Relaxed structures: Ge7S3Se2Te2

One point defect at a time was put into Ge7S3Se2Te2: S vacancy (site 2 of 3); Se-on-Ge antisite (site 5 of 7); Se-on-Te antisite (site 2 of 2). The perfect cell has 42 atoms. Its lattice was held, and the atoms relaxed.

Ge7S3Se2Te2 (Cm), relaxed in PBEsol:
{"group": "Cm", "cell": {"a": 17.283, "b": 3.938, "c": 10.059, "beta": 113.98}, "sites": [["Ge", "2a", 0.0027, 0, 0.9834], ["Ge", "2a", 0.0658, 0.5, 0.7149], ["Ge", "2a", 0.1415, 0, 0.3947], ["Ge", "2a", 0.2017, 0.5, 0.121], ["Ge", "2a", 0.2983, 0, 0.8452], ["Ge", "2a", 0.3563, 0.5, 0.5578], ["Ge", "2a", 0.4497, 0, 0.2857], ["S", "2a", 0.0706, 0.5, 0.2122], ["S", "2a", 0.1385, 0, 0.9496], ["S", "2a", 0.4279, 0, 0.806], ["Se", "2a", 0.2842, 0, 0.3681], ["Se", "2a", 0.4983, 0.5, 0.5294], ["Te", "2a", 0.2061, 0.5, 0.6418], ["Te", "2a", 0.3582, 0.5, 0.0903]]}

A neutral Se-on-Ge antisite (site 5 of 7) in Ge7S3Se2Te2 (Cm), 42-atom cell, relaxed in PBEsol:
42
Lattice="3.8623 0 -9.2883 -8.6389 -5.9067 0.2111 -8.6389 5.9067 0.2111" pbc="T T T"
Ge -4.611 2.473 -9.045
Te 1.156 -0.032 -8.313
Te -7.57 -1.95 -8.184
Te -7.516 1.937 -8.177
Ge -1.658 -0.157 -7.933
Ge -10.375 2.052 -7.841
S -4.337 -3.949 -7.045
S -4.338 -0.018 -7.038
S -4.532 3.874 -6.96
Ge -6.746 -3.897 -6.372
Ge -6.732 -0.032 -6.37
Ge -6.875 3.875 -6.3
Se -1.324 1.982 -5.805
Se -1.29 -1.97 -5.686
Se -9.92 0.055 -5.503
Ge -3.869 -1.921 -5.411
Ge -3.868 1.941 -5.42
Ge -12.489 0.1 -5.149
Se -6.868 -1.984 -4.285
Se -6.83 -5.749 -4.223
Ge -0.827 0.118 -4.081
Se -6.832 1.932 -4.106
Ge -9.447 -1.9 -3.818
Ge -9.46 1.927 -3.757
Te -3.677 -0.047 -3.157
Te -12.364 -2.003 -2.926
Te -12.336 1.955 -2.915
Ge -6.484 -0.096 -2.523
Ge -6.464 4.059 -2.497
Ge -6.45 -3.918 -2.383
S -9.134 -0.108 -1.629
S -9.088 -3.891 -1.525
S -9.185 4.094 -1.434
Ge -2.951 -1.95 -1.258
Ge -2.966 1.939 -1.255
Ge -11.486 -0.04 -1.123
S -5.509 1.343 -0.59
S -5.938 -1.968 -0.302
S -14.711 0.32 -0.212
Ge -8.493 -5.666 0.089
Ge -8.663 -1.889 0.065
Se -6.049 3.396 0.13

A neutral Se-on-Te antisite (site 2 of 2) in Ge7S3Se2Te2 (Cm), 42-atom cell, relaxed in PBEsol:
42
Lattice="3.8623 0 -9.2883 -8.6389 -5.9067 0.2111 -8.6389 5.9067 0.2111" pbc="T T T"
Te 1.065 0 -8.376
Te -7.607 -1.997 -8.232
Te -7.607 1.997 -8.232
Ge -1.737 0 -8.012
Ge -10.412 -1.982 -7.829
Ge -10.412 1.982 -7.829
S -4.426 0 -7.188
S -4.402 -3.853 -7.047
S -4.402 3.853 -7.047
Ge -6.792 0 -6.467
Ge -6.793 -3.905 -6.385
Ge -6.793 3.905 -6.385
Se -1.291 -1.982 -5.769
Se -1.291 1.982 -5.769
Se -9.926 0 -5.558
Ge -3.869 -1.963 -5.433
Ge -3.869 1.963 -5.433
Ge -12.498 0 -5.227
Se 1.765 0 -4.366
Se -6.804 -1.959 -4.177
Se -6.804 1.959 -4.177
Ge -0.811 0 -4.014
Ge -9.382 -1.961 -3.844
Ge -9.382 1.961 -3.844
Se -3.653 0 -3.159
Te -12.316 -1.976 -2.996
Te -12.316 1.976 -2.996
Ge -6.392 -3.947 -2.47
Ge -6.212 0 -2.501
Ge -6.392 3.947 -2.47
S -9.146 -3.99 -1.565
S -9.098 0 -1.57
S -9.146 3.99 -1.565
Ge -2.918 -1.87 -1.41
Ge -2.918 1.87 -1.41
Ge -11.488 0 -1.151
S -6.051 -1.957 -0.302
S -6.051 1.957 -0.302
S -14.711 0 -0.118
Ge -8.521 -1.93 0.076
Ge -8.521 1.93 0.076
Ge -17.189 0 0.22
